Relaxed structures: LiBeAs

In LiBeAs, every Be atom was replaced by Zn, Cd or Sn. Each began in the structure of LiBeAs, and the atoms and the lattice relaxed within its symmetry.

LiBeAs (P63mc), relaxed in PBEsol+D3(BJ) (GPAW):
{"group": "P6_3mc", "cell": {"a": 3.8, "c": 6.086}, "sites": [["As", "2b", "1/3", "2/3", 0.7869], ["Be", "2b", "1/3", "2/3", 0.1778], ["Li", "2a", 0, 0, 0.0007]]}

LiBeAs (P63mc), relaxed in MS-B86bl (VASP):
{"group": "P6_3mc", "cell": {"a": 3.878, "c": 6.258}, "sites": [["As", "2b", "1/3", "2/3", 0.7882], ["Be", "2b", "1/3", "2/3", 0.1785], ["Li", "2a", 0, 0, 0.4986]]}

LiZnAs (P63mc), relaxed in r2SCAN (VASP):
{"group": "P6_3mc", "cell": {"a": 4.136, "c": 6.71}, "sites": [["As", "2b", "1/3", "2/3", 0.8032], ["Li", "2a", 0, 0, 0.4758], ["Zn", "2b", "1/3", "2/3", 0.1864]]}

LiZnAs (P63mc), relaxed in PBEsol+D3(BJ) (GPAW):
{"group": "P6_3mc", "cell": {"a": 4.067, "c": 6.526}, "sites": [["As", "2b", "1/3", "2/3", 0.7973], ["Li", "2a", 0, 0, 0.4836], ["Zn", "2b", "1/3", "2/3", 0.1845]]}

LiZnAs (P63mc), relaxed in MS-B86bl (VASP):
{"group": "P6_3mc", "cell": {"a": 4.169, "c": 6.744}, "sites": [["As", "2b", "1/3", "2/3", 0.8002], ["Li", "2a", 0, 0, 0.4791], ["Zn", "2b", "1/3", "2/3", 0.186]]}

LiCdAs (P63mc), relaxed in PBEsol (Quantum ESPRESSO):
{"group": "P6_3mc", "cell": {"a": 4.351, "c": 7.265}, "sites": [["As", "2b", "1/3", "2/3", 0.8244], ["Cd", "2b", "1/3", "2/3", 0.1937], ["Li", "2a", 0, 0, 0.4472]]}

LiCdAs (P63mc), relaxed in PBEsol+D3(BJ) (GPAW):
{"group": "P6_3mc", "cell": {"a": 4.305, "c": 7.091}, "sites": [["As", "2b", "1/3", "2/3", 0.8172], ["Cd", "2b", "1/3", "2/3", 0.1915], ["Li", "2a", 0, 0, 0.4566]]}

LiCdAs (P63mc), relaxed in MS-B86bl (VASP):
{"group": "P6_3mc", "cell": {"a": 4.406, "c": 7.429}, "sites": [["As", "2b", "1/3", "2/3", 0.8306], ["Cd", "2b", "1/3", "2/3", 0.1959], ["Li", "2a", 0, 0, 0.4388]]}

LiSnAs (P63mc), unstable to distortion according to a learned potential, relaxed in PBEsol+D3(BJ) (GPAW):
{"group": "P6_3mc", "cell": {"a": 4.851, "c": 5.947}, "sites": [["As", "2b", "1/3", "2/3", 0.7579], ["Li", "2a", 0, 0, 0.4791], ["Sn", "2b", "1/3", "2/3", 0.2283]]}
